Relaxed structures: Ta2WMoN4

In Ta2WMoN4, every N atom was replaced by C or P. Each began in the structure of Ta2WMoN4, and the atoms and the lattice relaxed within its symmetry.

Ta2WMoN4 (Pmm2), relaxed in PBEsol (our DFT code):
{"group": "Pmm2", "cell": {"a": 2.854, "b": 2.886, "c": 10.004}, "sites": [["Mo", "1d", 0.5, 0.5, 0.7496], ["N", "1a", 0, 0, 0.1639], ["N", "1a", 0, 0, 0.6683], ["N", "1b", 0, 0.5, 0.4166], ["N", "1b", 0, 0.5, 0.9184], ["Ta", "1c", 0.5, 0, 0.5035], ["Ta", "1d", 0.5, 0.5, 0.2478], ["W", "1c", 0.5, 0, 0.9986]]}

Ta2WMoN4 (Pmm2), relaxed in TM (VASP):
{"group": "Pmm2", "cell": {"a": 2.878, "b": 2.898, "c": 10.045}, "sites": [["Mo", "1d", 0.5, 0.5, 0.7491], ["N", "1a", 0, 0, 0.1645], ["N", "1a", 0, 0, 0.6677], ["N", "1b", 0, 0.5, 0.4167], ["N", "1b", 0, 0.5, 0.9184], ["Ta", "1c", 0.5, 0, 0.5035], ["Ta", "1d", 0.5, 0.5, 0.248], ["W", "1c", 0.5, 0, 0.9989]]}

Ta2WMoC4 (Pmm2), relaxed in PBEsol (our DFT code):
{"group": "Pmm2", "cell": {"a": 2.838, "b": 2.966, "c": 10.214}, "sites": [["C", "1a", 0, 0, 0.1585], ["C", "1a", 0, 0, 0.6741], ["C", "1b", 0, 0.5, 0.4168], ["C", "1b", 0, 0.5, 0.9172], ["Mo", "1d", 0.5, 0.5, 0.7542], ["Ta", "1c", 0.5, 0, 0.5042], ["Ta", "1d", 0.5, 0.5, 0.2451], ["W", "1c", 0.5, 0, 0.9965]]}

Ta2WMoC4 (Pmm2), relaxed in TM (VASP):
{"group": "Pmm2", "cell": {"a": 2.85, "b": 2.974, "c": 10.246}, "sites": [["C", "1a", 0, 0, 0.1589], ["C", "1a", 0, 0, 0.6737], ["C", "1b", 0, 0.5, 0.4165], ["C", "1b", 0, 0.5, 0.9175], ["Mo", "1d", 0.5, 0.5, 0.7542], ["Ta", "1c", 0.5, 0, 0.5043], ["Ta", "1d", 0.5, 0.5, 0.2449], ["W", "1c", 0.5, 0, 0.9967]]}

Ta2WMoP4 (Pmm2), relaxed in r2SCAN (our DFT code):
{"group": "Pmm2", "cell": {"a": 3.237, "b": 3.276, "c": 11.395}, "sites": [["Mo", "1d", 0.5, 0.5, 0.7523], ["P", "1a", 0, 0, 0.162], ["P", "1a", 0, 0, 0.6724], ["P", "1b", 0, 0.5, 0.4156], ["P", "1b", 0, 0.5, 0.9164], ["Ta", "1c", 0.5, 0, 0.5039], ["Ta", "1d", 0.5, 0.5, 0.2456], ["W", "1c", 0.5, 0, 0.9984]]}

Ta2WMoP4 (Pmm2), relaxed in PBEsol (our DFT code):
{"group": "Pmm2", "cell": {"a": 3.235, "b": 3.247, "c": 11.293}, "sites": [["Mo", "1d", 0.5, 0.5, 0.7523], ["P", "1a", 0, 0, 0.1623], ["P", "1a", 0, 0, 0.6723], ["P", "1b", 0, 0.5, 0.4156], ["P", "1b", 0, 0.5, 0.9161], ["Ta", "1c", 0.5, 0, 0.504], ["Ta", "1d", 0.5, 0.5, 0.2458], ["W", "1c", 0.5, 0, 0.9982]]}

Ta2WMoP4 (Pmm2), relaxed in TM (VASP):
{"group": "Pmm2", "cell": {"a": 3.246, "b": 3.249, "c": 11.289}, "sites": [["Mo", "1d", 0.5, 0.5, 0.2476], ["P", "1a", 0, 0, 0.3278], ["P", "1a", 0, 0, 0.8377], ["P", "1c", 0.5, 0, 0.0837], ["P", "1c", 0.5, 0, 0.5844], ["Ta", "1b", 0, 0.5, 0.4961], ["Ta", "1d", 0.5, 0.5, 0.7543], ["W", "1b", 0, 0.5, 0.0017]]}

Ta2WMoC4 (Pmm2), held on the lattice of Ta2WMoN4, relaxed in r2SCAN (our DFT code):
{"group": "Pmm2", "cell": {"a": 2.869, "b": 2.899, "c": 10.051}, "sites": [["C", "1a", 0, 0, 0.1591], ["C", "1a", 0, 0, 0.6732], ["C", "1b", 0, 0.5, 0.4163], ["C", "1b", 0, 0.5, 0.9173], ["Mo", "1d", 0.5, 0.5, 0.7539], ["Ta", "1c", 0.5, 0, 0.5047], ["Ta", "1d", 0.5, 0.5, 0.2454], ["W", "1c", 0.5, 0, 0.9967]]}

Ta2WMoC4 (Pmm2), held on the lattice of Ta2WMoN4, relaxed in PBEsol (our DFT code):
{"group": "Pmm2", "cell": {"a": 2.854, "b": 2.886, "c": 10.004}, "sites": [["C", "1a", 0, 0, 0.1587], ["C", "1a", 0, 0, 0.6737], ["C", "1b", 0, 0.5, 0.4167], ["C", "1b", 0, 0.5, 0.9168], ["Mo", "1d", 0.5, 0.5, 0.7537], ["Ta", "1c", 0.5, 0, 0.5041], ["Ta", "1d", 0.5, 0.5, 0.2462], ["W", "1c", 0.5, 0, 0.9967]]}

Ta2WMoC4 (Pmm2), held on the lattice of Ta2WMoN4, relaxed in TM (VASP):
{"group": "Pmm2", "cell": {"a": 2.878, "b": 2.898, "c": 10.045}, "sites": [["C", "1a", 0, 0, 0.159], ["C", "1a", 0, 0, 0.6733], ["C", "1b", 0, 0.5, 0.4165], ["C", "1b", 0, 0.5, 0.9172], ["Mo", "1d", 0.5, 0.5, 0.7538], ["Ta", "1c", 0.5, 0, 0.5042], ["Ta", "1d", 0.5, 0.5, 0.2459], ["W", "1c", 0.5, 0, 0.9968]]}
